Monoclinic Ti2V2N3 from first principles

The starting structure is a calculated one from the Alexandria database (agm005552360).

The geometry is from r2SCAN (our DFT code, 500 eV cutoff) under symmetry constraints. Values from PBEsol (our DFT code) follow a separate relaxation.

Computing times, on virtual CPUs of a shared AMD EPYC server
Method | k-points | One run
r2SCAN (our DFT code) | 12×12×7 | 90 s on 1 CPU
PBEsol (our DFT code) | 12×12×7 | 60 s on 1 CPU
rSCAN (VASP) | 12×12×7 | not given
HSE06 (our DFT code) | 10×10×6 | 73 s on 4 CPUs
HISS (our DFT code) | 10×10×6 | 94 s on 4 CPUs
PBEsol+DMFT (w2dynamics) | 12×8×12 | not given
One run is the wall time to compute the 7-atom cell from scratch, at fixed geometry with those k-points, plus any analysis of its bands, orbitals and charges, which differs between methods. DMFT's k-points and times are for primitive cells, which can have fewer atoms, and one run covers its bands and all the iterations of its loop.

The resistivity is only the part that phonons cause in a perfect, ordered crystal, by the Boltzmann equation with harmonic phonons and no thermal expansion. In tests, half of 74 compounds measured 1.1 to 2 times r2SCAN's value, or 1.2 to 2.1 times PBEsol's, in part from their defects. A quarter measured more, carbides often several times as much, and a few about a third less than was computed. With a mean free path under about 3 nm a real metal's resistivity begins to saturate. That is left out, and may be why PBEsol puts titanium's and vanadium's about 25% high. Vanadium's is 60% high in r2SCAN, which makes its coupling too strong. The mean over directions is the inverse of the mean conductivity, and is near a polycrystal's value.

The crystal is monoclinic (C2/m). Its primitive cell in POSCAR format:
Ti2V2N3
1.0
4.9177 -1.4737 0.0003
4.9177 1.4737 0.0003
-1.2456 0 4.8938
N Ti V
3 2 2
Direct
0 0 0
0.2464 0.2464 0.7529
0.7536 0.7536 0.2471
0.3803 0.3803 0.1391
0.6197 0.6197 0.8609
0.1421 0.1421 0.3581
0.8579 0.8579 0.6419

Property | Method and value
Formation energy (eV/atom) | r2SCAN gives −1.512, PBEsol gives −1.529
Volume per atom (Å³) | r2SCAN gives 10.13, PBEsol gives 9.97
Resistivity from phonons at 300 K (mean over directions), in μΩ cm | r2SCAN gives 72.3, PBEsol gives 42.9
Bulk modulus (GPa) | PBEsol gives 238

It has no band gap in r2SCAN, and the states at the Fermi level are mainly V d and Ti d. It has none in HSE06 or HISS either. Dynamical mean-field theory (PBEsol+DMFT in w2dynamics; U = 4.6 eV and J = 0.57 eV on Ti d; U = 5.8 eV and J = 0.64 eV on V d; a static U of 6 eV on N p) describes the paramagnet at 600 K. Such results depend on U and J, and some true Mott insulators stay metals. The paramagnet is a Fermi liquid. It has a mass enhancement of 1.3 and no large unscreened d moment.

At 0 K, r2SCAN finds no imaginary vibration in a supercell of 350 atoms.